Relaxed structures from a DFT study of O on N's site in AlN (P63mc)

They can include metastable forms, forms that only their symmetry keeps from distorting, and reference structures, such as a clean host or a free molecule. Many lattices were held, and may come from another functional.

A supercell with the defect (36 Al, 35 N and 1 O atoms, charge +1), relaxed in r2SCAN:
72
Lattice="9.3154 0 0 4.6577 8.0673 0 0 0 9.952" pbc="T T T"
Al 3.112 1.799 0
Al 6.203 1.799 0
Al 4.658 4.482 0.001
Al 7.754 4.486 0
Al 10.877 4.486 0
Al 6.209 7.162 0.001
Al 9.315 7.171 0.004
Al 12.422 7.162 0.001
N 3.091 1.796 1.903
N 6.219 1.796 1.903
O 9.313 1.791 1.896
N 4.655 4.48 1.904
N 7.762 4.467 1.903
N 10.864 4.467 1.903
N 6.198 7.176 1.903
N 9.313 7.169 1.905
N 12.428 7.176 1.903
Al 1.603 0.867 2.512
Al 4.657 0.895 2.496
Al 7.711 0.867 2.512
Al 3.112 3.589 2.503
Al 6.203 3.59 2.503
Al 9.315 3.644 2.512
Al 4.657 6.266 2.503
Al 7.763 6.275 2.496
Al 10.867 6.275 2.496
N 1.542 0.906 4.381
N 4.66 0.9 4.39
N 7.778 0.906 4.381
N 3.107 3.588 4.395
N 6.213 3.588 4.395
N 9.318 3.572 4.381
N 4.66 6.277 4.396
N 7.764 6.276 4.39
N 10.872 6.276 4.39
Al 3.108 1.797 4.988
Al 6.208 1.797 4.988
Al 9.315 1.793 5.011
Al 4.658 4.482 4.989
Al 7.758 4.482 4.988
Al 10.873 4.482 4.988
Al 6.208 7.167 4.988
Al 9.315 7.171 4.985
Al 12.423 7.167 4.988
N 3.1 1.788 6.884
N 6.21 1.788 6.884
N 9.313 1.791 6.903
N 4.655 4.48 6.883
N 7.764 4.478 6.884
N 10.862 4.478 6.884
N 6.208 7.172 6.884
N 9.313 7.169 6.882
N 12.417 7.172 6.884
Al 1.558 0.893 7.475
Al 4.657 0.894 7.47
Al 7.756 0.893 7.475
Al 3.106 3.586 7.469
Al 6.209 3.586 7.469
Al 9.315 3.592 7.475
Al 4.657 6.273 7.469
Al 7.764 6.275 7.47
Al 10.866 6.275 7.47
N 1.552 0.9 9.391
N 4.66 0.899 9.372
N 7.768 0.9 9.391
N 3.107 3.588 9.369
N 6.213 3.588 9.369
N 9.318 3.584 9.391
N 4.66 6.277 9.369
N 7.765 6.277 9.372
N 10.87 6.277 9.372
Al 9.315 1.793 9.88

A supercell with the defect (96 Al, 95 N and 1 O atoms, charge +1), relaxed in r2SCAN:
192
Lattice="12.4205 0 0 6.2102 10.7565 0 0 0 14.928" pbc="T T T"
Al 3.114 1.798 -0.001
Al 6.21 1.795 0.003
Al 9.306 1.798 -0.001
Al 4.661 4.484 0.004
Al 7.759 4.484 0.004
Al 10.859 4.487 -0.001
Al 13.982 4.487 -0.001
Al 6.21 7.167 0.004
Al 9.314 7.17 0.003
Al 12.42 7.173 0.005
Al 15.527 7.17 0.003
Al 7.763 9.849 -0.001
Al 17.078 9.849 -0.001
Al 10.869 9.859 0.005
Al 13.972 9.859 0.005
N 3.091 1.798 1.902
N 6.21 1.795 1.904
N 9.329 1.798 1.902
O 12.42 1.792 1.893
N 4.657 4.481 1.904
N 7.763 4.481 1.904
N 10.87 4.467 1.902
N 13.97 4.467 1.902
N 6.21 7.171 1.904
N 9.313 7.169 1.904
N 12.42 7.167 1.905
N 15.527 7.169 1.904
N 7.751 9.869 1.902
N 10.864 9.861 1.905
N 13.976 9.861 1.905
N 17.089 9.869 1.902
Al 1.604 0.866 2.509
Al 4.663 0.896 2.495
Al 7.758 0.896 2.495
Al 10.816 0.867 2.509
Al 3.114 3.591 2.501
Al 6.21 3.588 2.497
Al 9.306 3.591 2.501
Al 12.42 3.646 2.509
Al 4.66 6.273 2.497
Al 7.761 6.273 2.497
Al 10.866 6.279 2.495
Al 13.975 6.279 2.495
Al 6.21 8.953 2.501
Al 9.318 8.959 2.495
Al 12.421 8.964 2.495
Al 15.523 8.96 2.495
N 1.539 0.905 4.377
N 4.654 0.898 4.391
N 7.767 0.898 4.391
N 10.882 0.905 4.377
N 3.105 3.586 4.394
N 6.211 3.586 4.393
N 9.316 3.586 4.394
N 12.421 3.57 4.377
N 4.658 6.275 4.394
N 7.763 6.275 4.394
N 10.869 6.271 4.391
N 13.973 6.271 4.391
N 6.211 8.965 4.394
N 9.312 8.967 4.391
N 12.421 8.964 4.392
N 15.529 8.967 4.391
Al 3.108 1.797 4.989
Al 6.21 1.794 4.985
Al 9.313 1.797 4.989
Al 12.42 1.793 5.01
Al 4.66 4.483 4.988
Al 7.76 4.483 4.988
Al 10.863 4.482 4.989
Al 13.978 4.482 4.989
Al 6.21 7.168 4.988
Al 9.314 7.17 4.986
Al 12.42 7.171 4.985
Al 15.526 7.17 4.985
Al 7.761 9.856 4.989
Al 10.868 9.86 4.985
Al 13.973 9.86 4.985
Al 17.08 9.856 4.989
N 3.1 1.79 6.882
N 6.21 1.791 6.882
N 9.319 1.79 6.882
N 12.42 1.792 6.892
N 4.656 4.481 6.884
N 7.764 4.481 6.884
N 10.871 4.479 6.882
N 13.969 4.479 6.882
N 6.21 7.172 6.884
N 9.316 7.171 6.882
N 12.42 7.17 6.881
N 15.524 7.171 6.882
N 7.762 9.864 6.882
N 10.867 9.86 6.881
N 13.973 9.86 6.881
N 17.078 9.864 6.882
Al 1.554 0.895 7.486
Al 4.658 0.895 7.474
Al 7.762 0.895 7.474
Al 10.866 0.896 7.486
Al 3.105 3.585 7.476
Al 6.21 3.585 7.474
Al 9.316 3.585 7.476
Al 12.42 3.587 7.486
Al 4.657 6.275 7.474
Al 7.763 6.275 7.474
Al 10.868 6.275 7.474
Al 13.972 6.275 7.474
Al 6.21 8.964 7.476
Al 9.316 8.964 7.474
Al 12.42 8.964 7.473
Al 15.525 8.964 7.474
N 1.552 0.897 9.382
N 4.657 0.897 9.372
N 7.764 0.897 9.372
N 10.87 0.897 9.382
N 3.104 3.585 9.374
N 6.211 3.586 9.372
N 9.317 3.585 9.374
N 12.421 3.585 9.382
N 4.658 6.275 9.371
N 7.764 6.275 9.371
N 10.868 6.274 9.372
N 13.973 6.274 9.372
N 6.211 8.966 9.374
N 9.315 8.965 9.373
N 12.421 8.964 9.371
N 15.527 8.965 9.372
Al 3.107 1.793 9.964
Al 6.21 1.793 9.96
Al 9.313 1.793 9.964
Al 12.42 1.793 9.971
Al 4.658 4.482 9.959
Al 7.762 4.482 9.959
Al 10.866 4.483 9.964
Al 13.974 4.483 9.964
Al 6.21 7.17 9.959
Al 9.315 7.171 9.96
Al 12.42 7.172 9.96
Al 15.526 7.171 9.96
Al 7.763 9.858 9.964
Al 10.868 9.86 9.96
Al 13.973 9.86 9.96
Al 17.077 9.858 9.964
N 3.105 1.792 11.866
N 6.21 1.792 11.86
N 9.315 1.792 11.866
N 12.42 1.792 11.88
N 4.657 4.482 11.859
N 7.762 4.482 11.859
N 10.868 4.482 11.866
N 13.972 4.482 11.866
N 6.21 7.17 11.859
N 9.315 7.171 11.86
N 12.42 7.171 11.86
N 15.525 7.171 11.86
N 7.763 9.86 11.866
N 10.868 9.86 11.86
N 13.973 9.86 11.86
N 17.077 9.86 11.866
Al 1.559 0.893 12.444
Al 4.661 0.895 12.446
Al 7.76 0.895 12.446
Al 10.862 0.893 12.444
Al 3.109 3.588 12.445
Al 6.21 3.586 12.445
Al 9.312 3.588 12.445
Al 12.42 3.592 12.443
Al 4.658 6.274 12.445
Al 7.762 6.274 12.445
Al 10.868 6.278 12.446
Al 13.973 6.278 12.446
Al 6.21 8.96 12.445
Al 9.318 8.962 12.446
Al 12.421 8.964 12.446
Al 15.523 8.962 12.446
N 4.658 0.897 14.348
N 7.764 0.897 14.348
N 3.107 3.586 14.347
N 6.211 3.586 14.345
N 9.315 3.587 14.347
N 4.658 6.275 14.345
N 7.763 6.275 14.345
N 10.869 6.275 14.348
N 13.973 6.275 14.348
N 6.211 8.963 14.347
N 9.316 8.965 14.348
N 12.421 8.964 14.347
N 15.526 8.965 14.348
N 1.55 0.898 14.365
N 10.871 0.899 14.365
N 12.421 3.583 14.365
Al 12.42 1.793 14.849

A supercell with the defect (36 Al, 35 N and 1 O atoms, charge +1), relaxed in HSE06 with r2SCAN's correction to the forces for the k-mesh:
72
Lattice="9.3133 0 0 4.6567 8.0656 0 0 0 9.9491" pbc="T T T"
Al 3.112 1.798 0
Al 6.202 1.798 0
Al 4.657 4.481 0.001
Al 7.753 4.485 0
Al 10.874 4.485 0
Al 6.208 7.16 0
Al 9.313 7.17 0.004
Al 12.419 7.16 0
N 3.09 1.795 1.903
N 6.218 1.795 1.903
O 9.311 1.79 1.897
N 4.654 4.479 1.903
N 7.76 4.466 1.903
N 10.861 4.466 1.903
N 6.196 7.175 1.903
N 9.311 7.167 1.905
N 12.425 7.175 1.903
Al 1.604 0.866 2.512
Al 4.656 0.895 2.495
Al 7.709 0.866 2.512
Al 3.111 3.589 2.502
Al 6.201 3.589 2.502
Al 9.313 3.644 2.512
Al 4.656 6.265 2.502
Al 7.762 6.274 2.495
Al 10.864 6.274 2.495
N 1.542 0.906 4.38
N 4.659 0.9 4.389
N 7.776 0.906 4.38
N 3.107 3.587 4.394
N 6.211 3.587 4.394
N 9.316 3.572 4.38
N 4.659 6.275 4.394
N 7.762 6.275 4.389
N 10.869 6.275 4.389
Al 3.107 1.797 4.986
Al 6.206 1.797 4.986
Al 9.313 1.793 5.01
Al 4.657 4.481 4.987
Al 7.756 4.482 4.986
Al 10.871 4.482 4.986
Al 6.207 7.165 4.986
Al 9.313 7.17 4.983
Al 12.42 7.165 4.986
N 3.099 1.788 6.882
N 6.209 1.788 6.882
N 9.311 1.79 6.902
N 4.654 4.479 6.881
N 7.762 4.477 6.882
N 10.86 4.477 6.882
N 6.207 7.171 6.882
N 9.311 7.167 6.88
N 12.414 7.171 6.882
Al 1.558 0.892 7.472
Al 4.656 0.894 7.467
Al 7.754 0.892 7.472
Al 3.105 3.585 7.467
Al 6.207 3.585 7.467
Al 9.313 3.592 7.472
Al 4.656 6.272 7.467
Al 7.763 6.274 7.467
Al 10.863 6.274 7.467
N 1.551 0.9 9.388
N 4.659 0.899 9.369
N 7.767 0.9 9.389
N 3.107 3.587 9.367
N 6.211 3.587 9.367
N 9.316 3.583 9.388
N 4.659 6.276 9.367
N 7.763 6.275 9.369
N 10.868 6.275 9.369
Al 9.313 1.793 9.874

A supercell with the defect (36 Al, 35 N and 1 O atoms, charge +1), relaxed in PBEsol with r2SCAN's correction to the forces for the k-mesh:
72
Lattice="9.3391 0 0 4.6695 8.0879 0 0 0 9.9644" pbc="T T T"
Al 3.121 1.804 -0.001
Al 6.218 1.804 -0.001
Al 4.67 4.494 0
Al 7.774 4.498 -0.001
Al 10.905 4.497 -0.001
Al 6.225 7.18 -0.001
Al 9.339 7.19 0.003
Al 12.454 7.18 -0.001
N 3.099 1.801 1.906
N 6.234 1.801 1.906
O 9.336 1.795 1.898
N 4.667 4.491 1.906
N 7.78 4.479 1.906
N 10.892 4.479 1.906
N 6.213 7.193 1.906
N 9.336 7.187 1.908
N 12.459 7.193 1.906
Al 1.607 0.869 2.514
Al 4.669 0.897 2.498
Al 7.731 0.869 2.514
Al 3.12 3.599 2.506
Al 6.218 3.599 2.506
Al 9.339 3.653 2.514
Al 4.669 6.281 2.506
Al 7.783 6.291 2.498
Al 10.894 6.291 2.498
N 1.546 0.909 4.388
N 4.672 0.903 4.397
N 7.799 0.909 4.388
N 3.116 3.597 4.402
N 6.229 3.597 4.402
N 9.342 3.581 4.388
N 4.672 6.293 4.402
N 7.784 6.292 4.397
N 10.9 6.292 4.397
Al 3.116 1.801 4.993
Al 6.224 1.801 4.993
Al 9.339 1.798 5.02
Al 4.67 4.494 4.994
Al 7.778 4.494 4.993
Al 10.9 4.494 4.993
Al 6.224 7.185 4.993
Al 9.339 7.19 4.99
Al 12.454 7.185 4.993
N 3.107 1.792 6.894
N 6.226 1.792 6.894
N 9.336 1.795 6.915
N 4.667 4.491 6.893
N 7.783 4.49 6.894
N 10.889 4.49 6.894
N 6.224 7.19 6.894
N 9.336 7.187 6.891
N 12.448 7.19 6.894
Al 1.563 0.894 7.485
Al 4.669 0.896 7.478
Al 7.775 0.894 7.485
Al 3.114 3.595 7.477
Al 6.224 3.595 7.477
Al 9.339 3.602 7.485
Al 4.669 6.289 7.477
Al 7.784 6.291 7.478
Al 10.893 6.291 7.478
N 1.557 0.902 9.404
N 4.672 0.901 9.384
N 7.787 0.902 9.404
N 3.116 3.597 9.381
N 6.229 3.597 9.381
N 9.342 3.595 9.404
N 4.672 6.293 9.381
N 7.785 6.293 9.384
N 10.898 6.293 9.384
Al 9.339 1.798 9.889
